Relaxed structures: Sn3GeO8

One point defect at a time was put into Sn3GeO8: O vacancy (site 1 of 4); O vacancy (site 2 of 4); Li interstitial. The perfect cell has 24 atoms. Its lattice was held, and the atoms relaxed.

A neutral O vacancy (site 1 of 4) in Sn3GeO8 (P2/m), 24-atom cell, relaxed in PBE (VASP):
23
Lattice="-4.7315 -3.1725 0.0266 4.7315 -3.1725 -0.0266 -0.0539 -3.1725 9.4998" pbc="T T T"
Ge 0.017 -3.173 0.012
O -0.807 -4.805 0.859
O -0.807 -1.54 0.859
O 1.348 -3.173 1.301
Sn 2.295 -4.825 2.236
Sn -2.436 -4.693 2.262
O -1.552 -6.345 3.208
O -1.399 -3.173 3.265
O 0.906 -4.792 3.829
O -3.826 -4.726 3.856
Sn -0.096 -6.345 4.734
Sn -0.004 -3.173 4.751
O -0.964 -4.752 5.722
O 3.768 -4.766 5.695
O 1.369 -6.345 6.301
O 1.43 -3.173 6.258
Sn -2.397 -4.762 7.214
Sn 2.334 -4.755 7.187
O 3.297 -6.345 8.112
O -1.371 -6.345 8.179
O 0.876 -7.992 8.692
O 0.876 -4.698 8.692
Ge 4.608 -6.345 9.389

A neutral O vacancy (site 2 of 4) in Sn3GeO8 (P2/m), 24-atom cell, relaxed in PBE (VASP):
23
Lattice="-4.7315 -3.1725 0.0266 4.7315 -3.1725 -0.0266 -0.0539 -3.1725 9.4998" pbc="T T T"
O -0.89 -4.759 0.82
O -3.503 -3.227 1.385
O 1.228 -3.118 1.358
Sn 2.538 -4.759 2.087
Sn -2.413 -4.759 2.297
O -1.491 -6.305 3.271
O -1.491 -3.212 3.271
O -3.834 -4.759 3.826
O 0.982 -4.759 3.786
Sn 0.005 -6.326 4.709
Sn 0.005 -3.192 4.709
O -0.894 -4.759 5.743
O 3.821 -4.759 5.706
O 1.428 -6.351 6.288
O 1.428 -3.167 6.288
Sn -2.342 -4.759 7.194
Sn 2.338 -4.759 7.194
O 3.257 -6.352 8.228
O -1.474 -6.338 8.255
O 0.829 -7.931 8.624
O 0.68 -4.759 8.68
Ge -0.019 -9.426 9.465
Ge -0.019 -6.436 9.465

A neutral Li interstitial in Sn3GeO8 (P2/m), 24-atom cell, relaxed in PBE (VASP):
25
Lattice="-4.7315 -3.1725 0.0266 4.7315 -3.1725 -0.0266 -0.0539 -3.1725 9.4998" pbc="T T T"
Ge 0 -3.202 0
Ge 0 -0.03 0
O -0.886 -4.798 0.818
O -0.885 -1.607 0.818
O -3.394 -3.202 1.36
O 1.293 -3.202 1.381
Sn -2.389 -4.777 2.228
Sn 2.342 -4.8 2.199
O -1.554 -6.375 3.242
O -1.358 -3.202 3.188
O 1.011 -4.933 3.872
O -3.722 -4.646 3.898
Sn 0.219 -3.204 4.666
Sn -0.273 -6.376 4.834
Li -2.393 -3.189 4.763
O 3.666 -4.933 5.601
O -1.064 -4.646 5.628
O 1.304 -6.375 6.312
O 1.5 -3.203 6.258
Sn -2.396 -4.777 7.298
Sn 2.336 -4.8 7.274
O -1.347 -6.374 8.119
O 3.34 -6.375 8.14
O 0.832 -7.97 8.682
O 0.831 -4.779 8.682
